Relaxed structures from a DFT study of a vacancy on Si's site in SiC (F-43m)

They can include metastable forms, forms that only their symmetry keeps from distorting, and reference structures, such as a clean host or a free molecule. Many lattices were held, and may come from another functional.

A supercell with the defect (32 C and 31 Si atoms, charge +2), relaxed in r2SCAN:
63
Lattice="0 8.7081 0 -8.7081 0 0 0 0 8.7081" pbc="T T T"
Si -4.355 -0.001 -0.001
Si -2.19 2.188 0.038
Si -4.355 4.353 -0.001
Si -0.001 4.353 -0.001
Si -6.52 6.519 0.038
C -3.274 1.09 1.091
C -5.439 3.27 1.097
C -1.092 3.273 1.091
C -7.618 5.434 1.091
C -3.271 5.437 1.097
C -5.436 7.616 1.091
C -7.485 1.223 1.223
C -1.225 7.483 1.224
Si -2.19 0.037 2.188
Si -4.356 2.18 2.18
Si -0.039 2.188 2.188
Si -6.528 4.352 2.18
Si -2.182 4.355 2.18
Si -8.671 6.519 2.188
Si -4.354 6.527 2.18
Si -6.52 8.669 2.188
C -5.439 1.097 3.27
C -1.092 1.09 3.273
C -7.611 3.27 3.27
C -3.268 3.266 3.266
C -5.442 5.441 3.266
C -1.099 5.437 3.27
C -7.618 7.616 3.273
C -3.271 7.61 3.27
Si -4.355 -0.001 4.353
Si -0.001 -0.001 4.353
Si -6.528 2.18 4.352
Si -2.182 2.18 4.355
Si -4.355 4.353 4.353
Si -0.001 4.353 4.353
Si -6.528 6.527 4.355
Si -2.182 6.527 4.352
C -7.618 1.09 5.434
C -3.271 1.097 5.437
C -5.442 3.266 5.441
C -1.099 3.27 5.437
C -7.611 5.437 5.437
C -3.268 5.441 5.441
C -5.439 7.61 5.437
C -1.092 7.616 5.434
Si -6.52 0.037 6.519
Si -8.671 2.188 6.519
Si -4.354 2.18 6.527
Si -6.528 4.355 6.527
Si -2.182 4.352 6.527
Si -4.356 6.527 6.527
Si -0.039 6.519 6.519
Si -2.19 8.669 6.519
C -1.225 1.223 7.483
C -7.485 7.484 7.484
C -5.436 1.091 7.616
C -7.618 3.273 7.616
C -3.271 3.27 7.61
C -5.439 5.437 7.61
C -1.092 5.434 7.616
C -3.274 7.616 7.616
Si -6.52 2.188 8.669
Si -2.19 6.519 8.669

A supercell with the defect (108 C and 107 Si atoms, charge +2), relaxed in r2SCAN:
215
Lattice="0 13.0622 0 -13.0622 0 0 0 0 13.0622" pbc="T T T"
Si -8.702 0 0
Si -4.362 0 0
Si -6.531 2.179 0
Si -2.188 2.188 0.035
Si -4.361 4.361 0.011
Si 0 4.36 0
Si -10.883 6.531 0
Si -6.53 6.532 0.003
Si -2.178 6.531 0
Si -8.701 8.702 0.011
Si 0 8.701 0
Si -10.874 10.874 0.035
Si -6.531 10.884 0
C -7.62 1.088 1.088
C -3.275 1.093 1.093
C -9.79 3.272 1.094
C -5.445 3.267 1.09
C -1.093 3.274 1.093
C -11.974 5.442 1.088
C -7.619 5.443 1.089
C -3.267 5.445 1.09
C -9.795 7.617 1.09
C -5.441 7.621 1.09
C -1.088 7.62 1.088
C -11.97 9.787 1.093
C -7.617 9.796 1.09
C -3.27 9.792 1.095
C -9.788 11.969 1.093
C -5.443 11.974 1.088
C -11.846 1.216 1.22
C -1.224 11.838 1.224
Si -6.531 0 2.178
Si -2.191 0.04 2.191
Si -8.703 2.177 2.175
Si -4.364 2.186 2.185
Si -0.035 2.188 2.188
Si -10.885 4.359 2.175
Si -6.532 4.357 2.179
Si -2.185 4.364 2.185
Si -8.705 6.53 2.179
Si -4.356 6.533 2.179
Si 0 6.531 2.178
Si -10.876 8.698 2.185
Si -6.529 8.707 2.179
Si -2.176 8.703 2.176
Si -13.022 10.871 2.191
Si -8.698 10.877 2.185
Si -4.359 10.887 2.176
Si -10.874 13.028 2.188
C -9.79 1.095 3.272
C -5.445 1.09 3.267
C -1.093 1.093 3.275
C -11.967 3.272 3.272
C -7.62 3.267 3.266
C -3.268 3.268 3.268
C -9.796 5.442 3.266
C -5.443 5.444 3.266
C -1.09 5.445 3.267
C -11.973 7.617 3.267
C -7.618 7.619 3.266
C -3.266 7.621 3.266
C -9.794 9.794 3.268
C -5.441 9.797 3.266
C -1.095 9.792 3.27
C -11.97 11.97 3.275
C -7.617 11.972 3.267
C -3.27 11.967 3.27
Si -4.361 0.01 4.361
Si 0 0 4.362
Si -10.886 2.176 4.36
Si -6.531 2.18 4.355
Si -2.185 2.186 4.364
Si -8.708 4.354 4.354
Si -4.357 4.358 4.357
Si -0.011 4.361 4.361
Si -10.882 6.531 4.355
Si -6.531 6.532 4.355
Si -2.179 6.533 4.356
Si -13.052 8.701 4.361
Si -8.704 8.705 4.357
Si -4.354 8.708 4.354
Si -10.876 10.877 4.364
Si -6.529 10.883 4.356
Si -2.176 10.887 4.359
Si -8.701 13.051 4.361
C -11.974 1.088 5.442
C -7.619 1.091 5.443
C -3.267 1.09 5.445
C -9.796 3.266 5.443
C -5.443 3.267 5.443
C -1.09 3.267 5.445
C -11.971 5.443 5.443
C -7.62 5.443 5.443
C -3.266 5.444 5.443
C -9.795 7.619 5.443
C -5.442 7.62 5.442
C -1.09 7.621 5.441
C -11.973 9.796 5.445
C -7.618 9.796 5.443
C -3.266 9.797 5.441
C -9.795 11.972 5.445
C -5.441 11.973 5.441
C -1.088 11.974 5.443
Si -10.883 0 6.531
Si -2.178 0 6.531
Si -8.707 2.179 6.531
Si -4.355 2.18 6.531
Si 0 2.179 6.531
Si -10.883 4.356 6.531
Si -6.531 4.355 6.531
Si -2.179 4.357 6.532
Si -8.707 6.531 6.531
Si -4.355 6.532 6.531
Si -0.003 6.532 6.53
Si -10.882 8.707 6.531
Si -6.531 8.707 6.531
Si -2.179 8.707 6.529
Si -8.705 10.883 6.532
Si -4.356 10.883 6.529
Si 0 10.884 6.531
Si -6.53 13.059 6.53
C -9.796 1.089 7.618
C -5.443 1.091 7.619
C -1.088 1.088 7.62
C -11.973 3.267 7.618
C -7.619 3.266 7.619
C -3.266 3.267 7.62
C -9.796 5.443 7.619
C -5.443 5.443 7.62
C -1.089 5.443 7.619
C -11.971 7.619 7.619
C -7.62 7.62 7.62
C -3.266 7.619 7.618
C -9.796 9.796 7.62
C -5.443 9.796 7.618
C -1.09 9.796 7.617
C -11.974 11.974 7.62
C -7.619 11.973 7.619
C -3.267 11.972 7.617
Si -8.701 0.009 8.701
Si 0 0 8.702
Si -10.878 2.184 8.699
Si -6.531 2.179 8.707
Si -2.175 2.177 8.703
Si -13.053 4.361 8.701
Si -8.705 4.357 8.705
Si -4.354 4.354 8.708
Si -10.883 6.531 8.707
Si -6.531 6.531 8.707
Si -2.179 6.53 8.705
Si -8.708 8.708 8.708
Si -4.357 8.705 8.704
Si -0.011 8.702 8.701
Si -10.885 10.887 8.703
Si -6.532 10.883 8.705
Si -2.185 10.877 8.698
Si -4.361 13.051 8.701
C -11.971 1.091 9.79
C -7.618 1.089 9.796
C -3.272 1.095 9.79
C -9.795 3.267 9.795
C -5.443 3.266 9.796
C -1.094 3.272 9.79
C -11.973 5.445 9.796
C -7.619 5.443 9.796
C -3.266 5.442 9.796
C -9.796 7.62 9.796
C -5.443 7.619 9.795
C -1.09 7.617 9.795
C -11.967 9.79 9.79
C -7.62 9.796 9.796
C -3.268 9.794 9.794
C -9.79 11.969 9.79
C -5.445 11.972 9.795
C -1.093 11.969 9.788
Si -10.874 0.032 10.874
Si -6.531 0 10.883
Si -13.031 2.188 10.874
Si -8.699 2.184 10.878
Si -4.36 2.176 10.886
Si -10.878 4.363 10.878
Si -6.531 4.356 10.883
Si -2.175 4.359 10.885
Si -8.707 6.531 10.883
Si -4.355 6.531 10.882
Si 0 6.531 10.883
Si -10.886 8.702 10.886
Si -6.531 8.707 10.882
Si -2.185 8.698 10.876
Si -8.703 10.887 10.885
Si -4.364 10.877 10.876
Si -0.035 10.874 10.874
Si -2.188 13.028 10.874
C -1.22 1.216 11.846
C -11.846 11.842 11.846
C -9.79 1.091 11.971
C -5.442 1.088 11.974
C -11.971 3.273 11.971
C -7.618 3.267 11.973
C -3.272 3.272 11.967
C -9.796 5.445 11.973
C -5.443 5.443 11.971
C -1.088 5.442 11.974
C -11.974 7.62 11.974
C -7.619 7.619 11.971
C -3.267 7.617 11.973
C -9.79 9.79 11.967
C -5.445 9.796 11.973
C -1.093 9.787 11.97
C -7.62 11.974 11.974
C -3.275 11.97 11.97
Si -10.874 2.188 13.031
Si -2.191 10.871 13.022
Si -8.701 4.361 13.053
Si -4.361 8.701 13.052

A supercell with the defect (32 C and 31 Si atoms, charge +2), relaxed in HSE06 with r2SCAN's correction to the forces for the k-mesh:
63
Lattice="0 8.6873 0 -8.6873 0 0 0 0 8.6873" pbc="T T T"
Si -4.343 0.001 -0.001
Si -2.187 2.188 0.042
Si -4.342 4.345 0
Si 0.001 4.345 -0.001
Si -6.499 6.5 0.042
C -3.267 1.088 1.09
C -5.428 3.26 1.095
C -1.09 3.265 1.09
C -7.6 5.42 1.09
C -3.261 5.426 1.094
C -5.422 7.598 1.09
C -7.471 1.217 1.22
C -1.213 7.475 1.213
Si -2.186 0.041 2.186
Si -4.345 2.177 2.176
Si -0.042 2.188 2.187
Si -6.51 4.343 2.176
Si -2.176 4.347 2.176
Si -8.646 6.501 2.186
Si -4.34 6.512 2.176
Si -6.499 8.645 2.187
C -5.428 1.093 3.262
C -1.09 1.088 3.268
C -7.594 3.26 3.262
C -3.26 3.258 3.26
C -5.429 5.427 3.26
C -1.094 5.426 3.261
C -7.6 7.597 3.267
C -3.261 7.594 3.261
Si -4.342 0 4.342
Si 0.001 0.001 4.343
Si -6.51 2.177 4.341
Si -2.176 2.177 4.345
Si -4.343 4.345 4.343
Si 0 4.345 4.342
Si -6.51 6.512 4.345
Si -2.176 6.512 4.34
C -7.6 1.088 5.423
C -3.262 1.093 5.428
C -5.43 3.258 5.429
C -1.095 3.26 5.428
C -7.594 5.426 5.428
C -3.26 5.427 5.429
C -5.428 7.593 5.428
C -1.09 7.598 5.422
Si -6.498 0.042 6.498
Si -8.645 2.189 6.498
Si -4.341 2.177 6.51
Si -6.51 4.347 6.51
Si -2.176 4.343 6.51
Si -4.345 6.512 6.51
Si -0.042 6.5 6.499
Si -2.187 8.645 6.499
C -1.22 1.217 7.471
C -7.471 7.467 7.471
C -5.423 1.088 7.6
C -7.6 3.265 7.6
C -3.262 3.26 7.594
C -5.428 5.426 7.594
C -1.09 5.42 7.6
C -3.267 7.597 7.6
Si -6.498 2.189 8.645
Si -2.186 6.501 8.646

A supercell with the defect (32 C and 31 Si atoms, charge +2), relaxed in PBEsol with r2SCAN's correction to the forces for the k-mesh:
63
Lattice="0 8.7165 0 -8.7165 0 0 0 0 8.7165" pbc="T T T"
Si -2.188 2.19 0.037
Si -6.527 6.528 0.037
C -3.279 1.091 1.093
C -5.444 3.272 1.1
C -1.093 3.277 1.093
C -7.625 5.438 1.093
C -3.274 5.442 1.1
C -5.439 7.623 1.093
C -7.496 1.22 1.222
C -1.222 7.494 1.222
Si -2.188 0.039 2.188
Si -4.359 2.183 2.181
Si -0.037 2.19 2.188
Si -6.533 4.357 2.181
Si -2.181 4.361 2.181
Si -8.678 6.528 2.188
Si -4.355 6.535 2.181
Si -6.527 8.68 2.188
C -5.444 1.098 3.274
C -1.093 1.091 3.279
C -7.618 3.272 3.274
C -3.271 3.269 3.271
C -5.447 5.446 3.271
C -1.1 5.442 3.274
C -7.625 7.623 3.279
C -3.274 7.617 3.274
Si -8.716 0.001 4.357
Si -4.357 0.001 4.357
Si -6.533 2.183 4.355
Si -2.181 2.183 4.359
Si -8.716 4.359 4.357
Si -4.357 4.359 4.357
Si -6.533 6.535 4.359
Si -2.181 6.535 4.355
C -7.625 1.091 5.439
C -3.274 1.098 5.444
C -5.447 3.269 5.447
C -1.1 3.272 5.444
C -7.618 5.442 5.444
C -3.271 5.446 5.447
C -5.444 7.617 5.444
C -1.093 7.623 5.439
Si -6.527 0.039 6.527
Si -8.678 2.19 6.527
Si -4.355 2.183 6.533
Si -6.533 4.361 6.533
Si -2.181 4.357 6.533
Si -4.359 6.535 6.533
Si -0.037 6.528 6.527
Si -2.188 8.68 6.527
C -1.222 1.22 7.496
C -7.496 7.494 7.496
C -5.439 1.091 7.625
C -7.625 3.277 7.625
C -3.274 3.272 7.618
C -5.444 5.442 7.618
C -1.093 5.438 7.625
C -3.279 7.623 7.625
Si -4.357 0.001 8.716
Si -6.527 2.19 8.678
Si -8.716 4.359 8.716
Si -4.357 4.359 8.716
Si -2.188 6.528 8.678
